Ni4Mo3WO16 (C2)

Ni4Mo3WO16 was modelled from NiWO4 (P2/c) by replacing 75% of the W by Mo in an ordered pattern.

HSE06: hybrid DFT (VASP), gave the structure
r2SCAN: meta-GGA DFT (VASP), relaxed for itself
PET-OMat-S: machine-learned potential, relaxed for itself

Computing times, on virtual CPUs of a shared Intel Xeon server
Method | k-points | One run
HSE06 (VASP) | 2×2×2 | not given
r2SCAN (VASP) | 4×4×4 | not given
PET-OMat-S | n/a | under 1 s on 1 CPU
PBEsol+DMFT (w2dynamics) | 6×6×6 | 21 min on 16 CPUs
One run is the wall time to compute the 24-atom cell from scratch, at fixed geometry with those k-points, plus any analysis of its bands, orbitals and charges, which differs between methods. Semilocal runs correct the energies, forces and stresses of HSE06 (VASP) for a coarse k-mesh, and a single run's time leaves them out. DMFT's k-points and times are for primitive cells, which can have fewer atoms, and one run covers its bands and all the iterations of its loop.

Spin-orbit coupling is left out of the properties listed below, though the crystal holds W. The HSE06 k-mesh is coarse, which can put its gap about 0.1 eV off. The spins were started parallel, and another order may lie lower.

data_Ni4Mo3WO16
_symmetry_space_group_name_H-M 'C2'
_symmetry_Int_Tables_number 5
_cell_length_a 9.216
_cell_length_b 11.367
_cell_length_c 6.678
_cell_angle_alpha 90
_cell_angle_beta 133.16
_cell_angle_gamma 90
loop_
_atom_site_label
_atom_site_fract_x
_atom_site_fract_y
_atom_site_fract_z
O1 0.0451 0.9373 0.3466
O2 0.0458 0.4378 0.3478
O3 0.2047 0.8136 0.1542
O4 0.2053 0.3133 0.1525
O5 0.2015 0.5705 0.1843
O6 0.2002 0.0715 0.1846
O7 0.0479 0.6792 0.3129
O8 0.0494 0.1791 0.3192
Ni1 0.2506 0.9551 0.0007
Ni2 0 0.2941 0.5
Ni3 0 0.7935 0.5
Mo1 0 0.7185 0
W1 0 0.214 0
Mo2 0.2498 0.0326 0.5033

At 0 K, PET-OMat-S finds no imaginary vibration at the zone centre.

Property | HSE06 | r2SCAN | PET-OMat-S
Band gap (eV) | 3.16 | 1.34 | n/a
Formation energy (eV/atom) | −1.870 | −1.908 | n/a
Spin moment per atom (μB) | 0.33 | 0.33 | n/a
Volume per atom (Å³) | 10.63 | 10.54 | 11.01
Bulk modulus (GPa) | n/a | n/a | 147

In HSE06 the conduction edge is mainly Mo d and Ni d. PBEsol in the program Quantum ESPRESSO disagrees on the band gap, giving 0.06 eV. Dynamical mean-field theory (PBEsol+DMFT in w2dynamics; U = 8.9 eV and J = 0.93 eV on Ni d; a static U of 8 eV on O p) describes the paramagnet at 600 K. Such results depend on U and J, and a gap is typically 0.6 eV off. The paramagnet is an insulator, whose states are 56% Ni d just below the gap and 7% just above. It has a gap of about 2.7 eV and unscreened d moments of up to 1.8 μB.